Monoclinic CeCu3GaAl from first principles

The starting structure is that of CeCu3Al2 (Cmmm), with half of the Al replaced by Ga in one ordered arrangement.

We optimised the atoms and lattice with plane-wave LDA in GPAW, keeping the symmetry. We then ran RPBE (VASP) and all-electron PBEsol (FLEUR) on the result. For comparison we relaxed it with the machine-learned potential PET-OMat-S.

Computing times, on virtual CPUs of a shared server
Method | k-points | One run
LDA (GPAW) | 9×10×9 | 2.9 min on 8 CPUs
PET-OMat-S | n/a | under 1 s on 1 CPU
One run is the wall time to compute the 6-atom cell from scratch, at fixed geometry with those k-points, plus any analysis of its bands, orbitals and charges, which differs between methods.

The density of states is a broadened average over interpolated bands, and can be 20% or more from the value at the Fermi level itself. The orbitals' densities at the program's own Fermi level add up to more than the LDA density of states. Two such values in three are over 10% too low, and some by half.

Formation energy (eV/atom): LDA gives −0.344, PET-OMat-S gives −0.355
Volume per atom (Å³): LDA gives 15.28, PET-OMat-S gives 16.30
Bulk modulus (GPa): PET-OMat-S gives 95
Density of states at E_F (states/eV per atom): LDA gives 1.00, RPBE gives 0.90, PBEsol gives 0.90

It has no band gap in LDA, and the states at the Fermi level are mainly Ce f.

At 0 K, PET-OMat-S finds no imaginary vibration in a supercell of 48 atoms.

The crystal is monoclinic, P2/m (No. 10), with a = 4.990 Å, b = 4.095 Å, c = 5.068 Å, β = 117.7°. Its sites are Al 1e (1/2, 1/2, 0); Cu 2m (0.833, 0, 0.151), 1b (0, 1/2, 0); Ga 1f (0, 1/2, 1/2); Ce 1g (1/2, 0, 1/2).